Relaxed structures: SiO2

A uniaxial stress strained SiO2 along [1-100]. Positive strain is tensile. The atoms and the rest of the lattice relaxed, so that the only stress is the imposed one.

SiO2 (P63/mmc), -1% uniaxial strain along [1-100], relaxed in PBEsol:
{"group": "Cmcm", "cell": {"a": 5.279, "b": 9.01, "c": 8.592}, "sites": [["O", "4b", 0, 0.5, 0], ["O", "4c", 0, 0.3313, 0.75], ["O", "8d", 0.25, 0.25, 0], ["Si", "8f", 0, 0.3323, 0.5628]]}

SiO2 (P63/mmc), -2% uniaxial strain along [1-100], relaxed in PBEsol:
{"group": "Cmcm", "cell": {"a": 5.305, "b": 8.919, "c": 8.607}, "sites": [["O", "4b", 0, 0.5, 0], ["O", "4c", 0, 0.3292, 0.75], ["O", "8d", 0.25, 0.25, 0], ["Si", "8f", 0, 0.3313, 0.5632]]}

SiO2 (P63/mmc), -3% uniaxial strain along [1-100], relaxed in PBEsol:
{"group": "Cmcm", "cell": {"a": 5.331, "b": 8.828, "c": 8.621}, "sites": [["O", "4b", 0, 0.5, 0], ["O", "4c", 0, 0.327, 0.75], ["O", "8d", 0.25, 0.25, 0], ["Si", "8f", 0, 0.3302, 0.5635]]}

SiO2 (P63/mmc), -3% uniaxial strain along [1-100], other dimensions held, relaxed in PBEsol:
{"group": "Cmcm", "cell": {"a": 5.254, "b": 8.828, "c": 8.575}, "sites": [["O", "4b", 0, 0.5, 0], ["O", "4c", 0, 0.3289, 0.75], ["O", "8d", 0.25, 0.25, 0], ["Si", "8f", 0, 0.3312, 0.5637]]}
